Crystal record: Sc2TaNbN4O2 (Pm)

This crystal was built from YNbN2O (Pmc21) by replacing 50% of the Nb by Ta in an ordered pattern, then replacing Y by Sc.

Method
HSE06: hybrid DFT (our DFT code), gave the structure
r2SCAN: meta-GGA DFT (our DFT code), relaxed for itself
RPA@r2SCAN: random-phase approximation (VASP), at the HSE06 geometry

Computing times, on virtual CPUs of a shared AMD EPYC server
Method | k-points | One run
HSE06 (our DFT code) | 7×4×5 | 94 s on 2 CPUs
r2SCAN (our DFT code) | 7×4×5 | 56 s on 1 CPU
LAK (VASP) | 7×4×5 | not given
B3LYP (our DFT code) | 4×3×3 | 45 s on 1 CPU
RPA@r2SCAN (VASP) | n/a | not given
PBEsol+DMFT (w2dynamics) | 10×6×6 | not given
One run is the wall time to compute the 10-atom cell from scratch, at fixed geometry with those k-points, plus any analysis of its bands, orbitals and charges, which differs between methods. The RPA's time for a cell covers about twenty starts of its program, on the primitive cell and several k-meshes, which count as one run. DMFT's k-points and times are for primitive cells, which can have fewer atoms, and one run covers its bands and all the iterations of its loop.

The RPA's numerical error is about 5 meV per atom in a crystal with a clear gap and 15 in one without, or at times three times that, so it doesn't resolve smaller differences.

Structure
The crystal is monoclinic (Pm). Its primitive cell in POSCAR format:
Sc2TaNbN4O2
1.0
3.4017 0 0
0 6.2107 -0.2378
0 -0.2246 5.6983
N O Sc Ta Nb
4 2 2 1 1
Direct
0 0.1624 0.5893
0 0.8233 0.1523
0.5 0.4181 0.88
0.5 0.5959 0.4096
0.5 0.167 0.2079
0.5 0.8839 0.7895
0 0.1453 0.984
0 0.8087 0.5264
0.5 0.3096 0.5285
0.5 0.6857 0.0598

Ta has 4 N at 1.95 to 2.06 and 1 O at 1.97 Å; Nb has 4 N at 1.89 to 2.11 and 1 O at 2.05 Å.

Properties
Property | Method and value
Band gap (eV) | HSE06 gives 3.34, r2SCAN gives 2.48
Formation energy (eV/atom) | HSE06 gives −1.898, r2SCAN gives −2.033, RPA@r2SCAN gives −1.875
Volume per atom (Å³) | HSE06 gives 12.02, r2SCAN gives 12.10
Harmonic-mean hole mass (m_e) | HSE06 gives 1.06, r2SCAN gives 1.14

In HSE06 the gap is indirect. Dynamical mean-field theory (PBEsol+DMFT in w2dynamics; U = 3.1 eV and J = 0.48 eV on Nb d; a static U of 6 eV on N p and 8 eV on O p) describes the paramagnet at 600 K. Such results depend on U and J, and a gap is typically 0.6 eV off. The paramagnet is an insulator, whose states are 5% Nb d just below the gap and 31% just above. It has a gap of about 2.8 eV and no large unscreened d moment.

Stability
At 0 K, PBEsol in our DFT code finds no imaginary vibration at the zone centre.